Relaxed structures: Au3InSn4

In Au3InSn4, every Sn atom was replaced by Ge, Pd or Bi. Each began in the structure of Au3InSn4, and the atoms and the lattice relaxed within its symmetry.

Au3InBi4 (P-3m1), held on the lattice of Au3InSn4, relaxed in PBEsol (VASP):
{"group": "P-3m1", "cell": {"a": 4.374, "c": 23.278}, "sites": [["Au", "1a", 0, 0, 0], ["Au", "1b", 0, 0, 0.5], ["Au", "2c", 0, 0, 0.2594], ["Au", "2c", 0, 0, 0.3806], ["Bi", "2d", "1/3", "2/3", 0.0577], ["Bi", "2d", "1/3", "2/3", 0.3209], ["Bi", "2d", "1/3", "2/3", 0.5608], ["Bi", "2d", "1/3", "2/3", 0.7967], ["In", "2c", 0, 0, 0.1309]]}
